Relaxed structures: RhCuAl

In RhCuAl at 9 GPa, every Rh atom was replaced by Pt or Au. Each began in the structure of RhCuAl, and the atoms and the lattice relaxed at 9 GPa within its symmetry.

RhCuAl (P3m1), at 9 GPa, relaxed in rev-vdW-DF2 (CP2K):
{"group": "P3m1", "cell": {"a": 2.741, "c": 5.997}, "sites": [["Al", "1a", 0, 0, 0.0015], ["Cu", "1b", "1/3", "2/3", 0.6755], ["Rh", "1c", "2/3", "1/3", 0.323]]}

PtCuAl (P3m1), at 9 GPa, relaxed in rev-vdW-DF2 (CP2K):
{"group": "P3m1", "cell": {"a": 2.786, "c": 6.048}, "sites": [["Al", "1a", 0, 0, 0.9952], ["Cu", "1b", "1/3", "2/3", 0.6798], ["Pt", "1c", "2/3", "1/3", 0.325]]}

AuCuAl (P3m1), at 9 GPa, relaxed in r2SCAN (our DFT code):
{"group": "P3m1", "cell": {"a": 2.813, "c": 6.16}, "sites": [["Al", "1a", 0, 0, 0.9856], ["Au", "1c", "2/3", "1/3", 0.3332], ["Cu", "1b", "1/3", "2/3", 0.6812]]}

AuCuAl (P3m1), at 9 GPa, relaxed in PBEsol (VASP):
{"group": "P3m1", "cell": {"a": 2.802, "c": 6.137}, "sites": [["Al", "1a", 0, 0, 0.986], ["Au", "1c", "2/3", "1/3", 0.3335], ["Cu", "1b", "1/3", "2/3", 0.6805]]}

AuCuAl (P3m1), at 9 GPa, relaxed in rev-vdW-DF2 (CP2K):
{"group": "P3m1", "cell": {"a": 2.836, "c": 6.156}, "sites": [["Al", "1a", 0, 0, 0.9864], ["Au", "1c", "2/3", "1/3", 0.3317], ["Cu", "1b", "1/3", "2/3", 0.6819]]}
